Relaxed structures: WTeMo2O12

Biaxial strain was applied to WTeMo2O12 in the (100) plane. Positive strain is tensile. The atoms and the rest of the lattice relaxed, so that the only stress is the imposed one.

WTeMo2O12 (P4), unstable to distortion according to a learned potential, relaxed in r2SCAN:
{"group": "P4", "cell": {"a": 5.229, "c": 7.703}, "sites": [["Mo", "1a", 0, 0, 0.2212], ["Mo", "1a", 0, 0, 0.7204], ["O", "1a", 0, 0, 0.4983], ["O", "1a", 0, 0, 0.9995], ["O", "1b", 0.5, 0.5, 0.0048], ["O", "1b", 0.5, 0.5, 0.5066], ["O", "4d", 0.1974, 0.6996, 0.2537], ["O", "4d", 0.1986, 0.2987, 0.754], ["Te", "1b", 0.5, 0.5, 0.2589], ["W", "1b", 0.5, 0.5, 0.7596]]}

WTeMo2O12 (P4), -0.75% biaxial strain in the (100) plane, relaxed in r2SCAN:
{"group": "P2", "cell": {"a": 5.19, "b": 7.646, "c": 5.246, "beta": 90.0}, "sites": [["Mo", "1a", 0, 0.2222, 0], ["Mo", "1a", 0, 0.7215, 0], ["O", "1a", 0, 0.4977, 0], ["O", "1a", 0, 0.9987, 0], ["O", "1d", 0.5, 0.005, 0.5], ["O", "1d", 0.5, 0.5064, 0.5], ["O", "2e", 0.1952, 0.2539, 0.3019], ["O", "2e", 0.1957, 0.754, 0.6987], ["O", "2e", 0.3018, 0.7542, 0.1961], ["O", "2e", 0.3027, 0.2541, 0.8041], ["Te", "1d", 0.5, 0.2578, 0.5], ["W", "1d", 0.5, 0.7584, 0.5]]}

WTeMo2O12 (P4), -0.75% biaxial strain in the (100) plane, relaxed in PBEsol:
{"group": "P2", "cell": {"a": 5.201, "b": 7.641, "c": 5.255, "beta": 90.0}, "sites": [["Mo", "1a", 0, 0.2769, 0], ["Mo", "1a", 0, 0.7763, 0], ["O", "1a", 0, 0.0016, 0], ["O", "1a", 0, 0.5025, 0], ["O", "1d", 0.5, 0.4932, 0.5], ["O", "1d", 0.5, 0.996, 0.5], ["O", "2e", 0.1935, 0.7458, 0.698], ["O", "2e", 0.1974, 0.2463, 0.2993], ["O", "2e", 0.2998, 0.2461, 0.8022], ["O", "2e", 0.3029, 0.7456, 0.1941], ["Te", "1d", 0.5, 0.7432, 0.5], ["W", "1d", 0.5, 0.2429, 0.5]]}

WTeMo2O12 (P4), -1.5% biaxial strain in the (100) plane, relaxed in r2SCAN:
{"group": "P2", "cell": {"a": 5.15, "b": 7.588, "c": 5.263, "beta": 90.0}, "sites": [["Mo", "1a", 0, 0.2232, 0], ["Mo", "1a", 0, 0.7227, 0], ["O", "1a", 0, 0.4971, 0], ["O", "1a", 0, 0.9979, 0], ["O", "1d", 0.5, 0.0051, 0.5], ["O", "1d", 0.5, 0.5062, 0.5], ["O", "2e", 0.1929, 0.7539, 0.6964], ["O", "2e", 0.193, 0.2539, 0.3034], ["O", "2e", 0.3047, 0.7544, 0.1939], ["O", "2e", 0.3051, 0.2543, 0.8055], ["Te", "1d", 0.5, 0.2571, 0.5], ["W", "1d", 0.5, 0.7576, 0.5]]}

WTeMo2O12 (P4), -1.5% biaxial strain in the (100) plane, relaxed in PBEsol:
{"group": "P2", "cell": {"a": 5.162, "b": 7.583, "c": 5.27, "beta": 90.0}, "sites": [["Mo", "1a", 0, 0.2756, 0], ["Mo", "1a", 0, 0.7752, 0], ["O", "1a", 0, 0.0024, 0], ["O", "1a", 0, 0.5031, 0], ["O", "1d", 0.5, 0.4935, 0.5], ["O", "1d", 0.5, 0.9958, 0.5], ["O", "2e", 0.1911, 0.7459, 0.6964], ["O", "2e", 0.1941, 0.2464, 0.3022], ["O", "2e", 0.3032, 0.2459, 0.8049], ["O", "2e", 0.3056, 0.7455, 0.1925], ["Te", "1d", 0.5, 0.7436, 0.5], ["W", "1d", 0.5, 0.2433, 0.5]]}

WTeMo2O12 (P4), -2.25% biaxial strain in the (100) plane, relaxed in r2SCAN:
{"group": "P2", "cell": {"a": 5.111, "b": 7.53, "c": 5.281, "beta": 90.0}, "sites": [["Mo", "1a", 0, 0.2761, 0], ["Mo", "1a", 0, 0.7757, 0], ["O", "1a", 0, 0.0028, 0], ["O", "1a", 0, 0.5035, 0], ["O", "1d", 0.5, 0.4941, 0.5], ["O", "1d", 0.5, 0.9948, 0.5], ["O", "2e", 0.1902, 0.2463, 0.3056], ["O", "2e", 0.1908, 0.7462, 0.6952], ["O", "2e", 0.3075, 0.2454, 0.8079], ["O", "2e", 0.3075, 0.7455, 0.1933], ["Te", "1d", 0.5, 0.7434, 0.5], ["W", "1d", 0.5, 0.243, 0.5]]}

WTeMo2O12 (P4), -2.25% biaxial strain in the (100) plane, relaxed in PBEsol:
{"group": "P2", "cell": {"a": 5.123, "b": 7.525, "c": 5.286, "beta": 90.01}, "sites": [["Mo", "1a", 0, 0.2743, 0], ["Mo", "1a", 0, 0.774, 0], ["O", "1a", 0, 0.0032, 0], ["O", "1a", 0, 0.5037, 0], ["O", "1d", 0.5, 0.4939, 0.5], ["O", "1d", 0.5, 0.9957, 0.5], ["O", "2e", 0.1888, 0.7461, 0.6949], ["O", "2e", 0.1911, 0.2465, 0.3046], ["O", "2e", 0.3064, 0.2458, 0.8071], ["O", "2e", 0.3081, 0.7454, 0.1911], ["Te", "1d", 0.5, 0.744, 0.5], ["W", "1d", 0.5, 0.2437, 0.5]]}

WTeMo2O12 (P4), -2.25% biaxial strain in the (100) plane, other dimensions held, relaxed in r2SCAN:
{"group": "P2", "cell": {"a": 5.111, "b": 7.53, "c": 5.229, "beta": 90.0}, "sites": [["Mo", "1a", 0, 0.2236, 0], ["Mo", "1a", 0, 0.7233, 0], ["O", "1a", 0, 0.496, 0], ["O", "1a", 0, 0.9966, 0], ["O", "1d", 0.5, 0.0055, 0.5], ["O", "1d", 0.5, 0.5062, 0.5], ["O", "2e", 0.1865, 0.754, 0.6905], ["O", "2e", 0.1879, 0.254, 0.3083], ["O", "2e", 0.3103, 0.2545, 0.8102], ["O", "2e", 0.3111, 0.7546, 0.188], ["Te", "1d", 0.5, 0.2571, 0.5], ["W", "1d", 0.5, 0.7575, 0.5]]}

WTeMo2O12 (P4), -2.25% biaxial strain in the (100) plane, other dimensions held, relaxed in PBEsol:
{"group": "P2", "cell": {"a": 5.123, "b": 7.525, "c": 5.241, "beta": 90.0}, "sites": [["Mo", "1a", 0, 0.2254, 0], ["Mo", "1a", 0, 0.7252, 0], ["O", "1a", 0, 0.4959, 0], ["O", "1a", 0, 0.9964, 0], ["O", "1d", 0.5, 0.0046, 0.5], ["O", "1d", 0.5, 0.5064, 0.5], ["O", "2e", 0.1862, 0.2541, 0.3083], ["O", "2e", 0.1875, 0.7536, 0.6916], ["O", "2e", 0.31, 0.7542, 0.189], ["O", "2e", 0.3106, 0.2546, 0.812], ["Te", "1d", 0.5, 0.2564, 0.5], ["W", "1d", 0.5, 0.7566, 0.5]]}
